Relaxed structures: HfNiSi2

The amount of Al in HfNiSi2 was varied, by putting it in place of one Ni atom in cells of 32 and 16 atoms. In each cell the atoms and the lattice relaxed.

Al substituting for Ni in HfNiSi2 (Pmn21), 12.5% Al, relaxed in PBEsol:
32
Lattice="7.8882 0 0 -3.9441 -5.5136 -5.1023 3.9441 5.5572 -5.1573" pbc="T T T"
Si 0 -1.295 -8.402
Si 3.944 -1.304 -8.412
Hf 1.979 0.568 -8.382
Hf 5.909 0.568 -8.382
Al 7.888 2.082 -7.059
Ni 0 -3.308 -6.978
Ni 3.944 -3.291 -6.977
Si 1.968 -1.984 -7.023
Si 5.92 -1.984 -7.023
Ni 3.944 2.217 -7.013
Si -1.947 -4.155 -5.824
Si 1.947 -4.155 -5.824
Hf 0 -0.491 -5.788
Hf 3.944 -0.54 -5.819
Si 2.068 1.344 -5.807
Si 5.82 1.344 -5.807
Si 3.944 -3.453 -4.519
Ni 5.921 3.353 -4.459
Ni 9.856 3.353 -4.459
Si 0 -3.505 -4.427
Ni 1.965 -2.184 -4.364
Ni 5.923 -2.184 -4.364
Si 3.944 2.042 -4.406
Si 7.888 2.011 -4.414
Si 0 -1.313 -3.261
Si 3.944 -1.256 -3.307
Hf 1.964 0.544 -3.237
Hf 5.924 0.544 -3.237
Si 1.906 -1.981 -1.851
Si 5.982 -1.981 -1.851
Hf 3.944 -0.577 -0.704
Hf 0 -0.476 -0.661

Al substituting for Ni in HfNiSi2 (Pmn21), 25% Al, relaxed in PBEsol:
16
Lattice="-3.8148 0.3359 -5.3616 3.8148 0.3359 -5.3616 3.8148 -5.7133 0.3597" pbc="T T T"
Ni 1.879 -1.633 -9.835
Si 0 -0.596 -8.898
Si 1.774 -1.734 -7.399
Al 3.815 -3.065 -6.973
Ni 0 -3.108 -6.66
Hf 0 -0.144 -6.131
Si 1.856 -4.053 -5.716
Si 5.774 -4.053 -5.716
Ni 1.936 -1.969 -4.474
Si 0 -3.317 -4.325
Si 3.815 -3.315 -4.298
Si 0 -1.007 -3.525
Hf 1.938 -4.834 -3.054
Hf 5.691 -4.834 -3.054
Si 2.041 -2.07 -2.037
Hf 0 -0.601 -0.812
